Relaxed structures: Hf3TiO8

In Hf3TiO8, one O atom in 16 (3-fold site) was replaced by N, F or P. All runs used one cell of 24 atoms, in which the atoms and the lattice relaxed.

Hf3TiO8 (P-43m), relaxed in r2SCAN (VASP):
{"group": "P-43m", "cell": {"a": 5.029}, "sites": [["Hf", "3c", 0, 0.5, 0.5], ["O", "4e", 0.2138, 0.2138, 0.2138], ["O", "4e", 0.2921, 0.2921, 0.7079], ["Ti", "1a", 0, 0, 0]]}

N substituting for O (3-fold site) in Hf3TiO8 (P-43m), 1 in 16, spin-polarized, relaxed in r2SCAN (VASP):
{"group": "R3m", "cell": {"a": 7.131, "c": 17.528}, "sites": [["Hf", "9b", 0.0017, 0.5009, 0.4985], ["Hf", "9b", 0.0059, 0.503, 0.9986], ["N", "3a", 0, 0, 0.649], ["O", "3a", 0, 0, 0.1535], ["O", "3a", 0, 0, 0.391], ["O", "3a", 0, 0, 0.8905], ["O", "9b", 0.1923, 0.3847, 0.9504], ["O", "9b", 0.1934, 0.3868, 0.45], ["O", "9b", 0.1941, 0.3882, 0.2036], ["O", "9b", 0.1953, 0.3907, 0.706], ["Ti", "3a", 0, 0, 0.4967], ["Ti", "3a", 0, 0, 0.9981]]}

N substituting for O (3-fold site) in Hf3TiO8 (P-43m), 1 in 16, spin-polarized, relaxed in PBEsol (Quantum ESPRESSO):
{"group": "R3m", "cell": {"a": 7.131, "c": 17.514}, "sites": [["Hf", "9b", 0.0018, 0.5009, 0.4988], ["Hf", "9b", 0.0045, 0.5022, 0.9988], ["N", "3a", 0, 0, 0.6469], ["O", "3a", 0, 0, 0.1527], ["O", "3a", 0, 0, 0.3918], ["O", "3a", 0, 0, 0.8911], ["O", "9b", 0.1923, 0.3846, 0.9506], ["O", "9b", 0.1936, 0.3872, 0.4502], ["O", "9b", 0.1936, 0.3872, 0.203], ["O", "9b", 0.1951, 0.3902, 0.7057], ["Ti", "3a", 0, 0, 0.4973], ["Ti", "3a", 0, 0, 0.9985]]}

F substituting for O (3-fold site) in Hf3TiO8 (P-43m), 1 in 16, spin-polarized, relaxed in r2SCAN (VASP):
{"group": "R3m", "cell": {"a": 7.145, "c": 17.36}, "sites": [["F", "3a", 0, 0, 0.3466], ["Hf", "9b", 0.1685, 0.337, 0.8346], ["Hf", "9b", 0.1737, 0.3475, 0.3341], ["O", "3a", 0, 0, 0.1108], ["O", "3a", 0, 0, 0.6139], ["O", "3a", 0, 0, 0.8549], ["O", "9b", 0.0385, 0.5192, 0.6323], ["O", "9b", 0.0451, 0.5225, 0.8819], ["O", "9b", 0.0516, 0.5258, 0.3828], ["O", "9b", 0.0532, 0.5266, 0.1247], ["Ti", "3a", 0, 0, 0.5029], ["Ti", "3a", 0, 0, 0.9997]]}

F substituting for O (3-fold site) in Hf3TiO8 (P-43m), 1 in 16, spin-polarized, relaxed in PBEsol (Quantum ESPRESSO):
{"group": "R3m", "cell": {"a": 7.141, "c": 17.38}, "sites": [["F", "3a", 0, 0, 0.3465], ["Hf", "9b", 0.1683, 0.3366, 0.8346], ["Hf", "9b", 0.1736, 0.3472, 0.3339], ["O", "3a", 0, 0, 0.1107], ["O", "3a", 0, 0, 0.6137], ["O", "3a", 0, 0, 0.855], ["O", "9b", 0.0391, 0.5196, 0.6323], ["O", "9b", 0.0442, 0.5221, 0.8818], ["O", "9b", 0.0505, 0.5253, 0.3828], ["O", "9b", 0.0538, 0.5269, 0.1249], ["Ti", "3a", 0, 0, 0.0001], ["Ti", "3a", 0, 0, 0.5031]]}

P substituting for O (3-fold site) in Hf3TiO8 (P-43m), 1 in 16, spin-polarized, relaxed in r2SCAN (VASP):
{"group": "R3", "cell": {"a": 7.531, "c": 17.077}, "sites": [["Hf", "9b", 0.1489, 0.8075, 0.8406], ["Hf", "9b", 0.1532, 0.7763, 0.3388], ["O", "3a", 0, 0, 0.1084], ["O", "3a", 0, 0, 0.6085], ["O", "3a", 0, 0, 0.8437], ["O", "9b", 0.0544, 0.491, 0.3888], ["O", "9b", 0.0551, 0.4984, 0.8877], ["O", "9b", 0.0596, 0.8096, 0.9569], ["O", "9b", 0.0641, 0.5844, 0.1284], ["P", "3a", 0, 0, 0.3413], ["Ti", "3a", 0, 0, 0.4921], ["Ti", "3a", 0, 0, 0.9979]]}

P substituting for O (3-fold site) in Hf3TiO8 (P-43m), 1 in 16, spin-polarized, relaxed in PBEsol (Quantum ESPRESSO):
{"group": "R3", "cell": {"a": 7.522, "c": 17.07}, "sites": [["Hf", "9b", 0.1497, 0.808, 0.8406], ["Hf", "9b", 0.1527, 0.7756, 0.3388], ["O", "3a", 0, 0, 0.1095], ["O", "3a", 0, 0, 0.6083], ["O", "3a", 0, 0, 0.8427], ["O", "9b", 0.0514, 0.4892, 0.3884], ["O", "9b", 0.0543, 0.5002, 0.8878], ["O", "9b", 0.0628, 0.8131, 0.9574], ["O", "9b", 0.0642, 0.5827, 0.1283], ["P", "3a", 0, 0, 0.3406], ["Ti", "3a", 0, 0, 0.4913], ["Ti", "3a", 0, 0, 0.999]]}
